Relaxed structures: CdCoF5

Shear strain was applied to CdCoF5 between [010] and [001]. The strain is the decrease of the right angle between them, in hundredths of a radian. Indices refer to the conventional cell of the ordered crystal (Immm). Only the atoms relaxed in the strained cells.

CdCoF5 (Immm), spin-polarized, unstable to distortion according to a learned potential, relaxed in PBEsol (Quantum ESPRESSO):
{"group": "Immm", "cell": {"a": 3.785, "b": 6.539, "c": 8.044}, "sites": [["Cd", "2a", 0, 0, 0], ["Co", "2c", 0, 0, 0.5], ["F", "2d", 0, 0.5, 0], ["F", "4h", 0, 0.2987, 0.5], ["F", "4i", 0, 0, 0.2683]]}

CdCoF5 (Immm), spin-polarized, unstable to distortion according to a learned potential, relaxed in r2SCAN (VASP):
{"group": "Immm", "cell": {"a": 3.823, "b": 6.482, "c": 8.041}, "sites": [["Cd", "2a", 0, 0, 0], ["Co", "2c", 0, 0, 0.5], ["F", "2d", 0, 0.5, 0], ["F", "4h", 0, 0.3015, 0.5], ["F", "4i", 0, 0, 0.2721]]}

CdCoF5 (Immm), +1.2% shear strain between [010] and [001], spin-polarized, relaxed in HSE06 (VASP):
{"group": "C2/m", "cell": {"a": 10.318, "b": 3.828, "c": 6.549, "beta": 128.71}, "sites": [["Cd", "2a", 0, 0, 0], ["Co", "2d", 0, 0.5, 0.5], ["F", "2c", 0, 0, 0.5], ["F", "4i", 0.0069, 0.5, 0.8058], ["F", "4i", 0.2276, 0.5, 0.7164]]}

CdCoF5 (Immm), +1.2% shear strain between [010] and [001], spin-polarized, relaxed in r2SCAN (VASP):
{"group": "C2/m", "cell": {"a": 10.268, "b": 3.823, "c": 6.482, "beta": 128.46}, "sites": [["Cd", "2a", 0, 0, 0], ["Co", "2d", 0, 0.5, 0.5], ["F", "2c", 0, 0, 0.5], ["F", "4i", 0.021, 0.5, 0.8222], ["F", "4i", 0.2275, 0.5, 0.6978]]}

CdCoF5 (Immm), +2.4% shear strain between [010] and [001], spin-polarized, relaxed in HSE06 (VASP):
{"group": "C2/m", "cell": {"a": 10.257, "b": 3.828, "c": 6.549, "beta": 128.29}, "sites": [["Cd", "2a", 0, 0, 0], ["Co", "2d", 0, 0.5, 0.5], ["F", "2c", 0, 0, 0.5], ["F", "4i", 0.0065, 0.5, 0.8054], ["F", "4i", 0.2276, 0.5, 0.7151]]}

CdCoF5 (Immm), +2.4% shear strain between [010] and [001], spin-polarized, relaxed in PBEsol (Quantum ESPRESSO):
{"group": "C2/m", "cell": {"a": 10.244, "b": 3.785, "c": 6.539, "beta": 128.28}, "sites": [["Cd", "2a", 0, 0, 0], ["Co", "2d", 0, 0.5, 0.5], ["F", "2c", 0, 0, 0.5], ["F", "4i", 0.0128, 0.5, 0.8112], ["F", "4i", 0.2318, 0.5, 0.7105]]}

CdCoF5 (Immm), +2.4% shear strain between [010] and [001], spin-polarized, relaxed in r2SCAN (VASP):
{"group": "C2/m", "cell": {"a": 10.207, "b": 3.823, "c": 6.483, "beta": 128.04}, "sites": [["Cd", "2a", 0, 0, 0], ["Co", "2d", 0, 0.5, 0.5], ["F", "2c", 0, 0, 0.5], ["F", "4i", 0.0211, 0.5, 0.8221], ["F", "4i", 0.2277, 0.5, 0.696]]}

CdCoF5 (Immm), +3.6% shear strain between [010] and [001], spin-polarized, relaxed in HSE06 (VASP):
{"group": "C2/m", "cell": {"a": 10.196, "b": 3.828, "c": 6.55, "beta": 127.88}, "sites": [["Cd", "2a", 0, 0, 0], ["Co", "2d", 0, 0.5, 0.5], ["F", "2c", 0, 0, 0.5], ["F", "4i", 0.0081, 0.5, 0.8068], ["F", "4i", 0.2277, 0.5, 0.7113]]}

CdCoF5 (Immm), +3.6% shear strain between [010] and [001], spin-polarized, relaxed in PBEsol (Quantum ESPRESSO):
{"group": "C2/m", "cell": {"a": 10.183, "b": 3.785, "c": 6.539, "beta": 127.86}, "sites": [["Cd", "2a", 0, 0, 0], ["Co", "2d", 0, 0.5, 0.5], ["F", "2c", 0, 0, 0.5], ["F", "4i", 0.0134, 0.5, 0.8116], ["F", "4i", 0.2319, 0.5, 0.7079]]}

CdCoF5 (Immm), +3.6% shear strain between [010] and [001], spin-polarized, relaxed in r2SCAN (VASP):
{"group": "C2/m", "cell": {"a": 10.147, "b": 3.823, "c": 6.483, "beta": 127.62}, "sites": [["Cd", "2a", 0, 0, 0], ["Co", "2d", 0, 0.5, 0.5], ["F", "2c", 0, 0, 0.5], ["F", "4i", 0.0218, 0.5, 0.8225], ["F", "4i", 0.2279, 0.5, 0.6933]]}
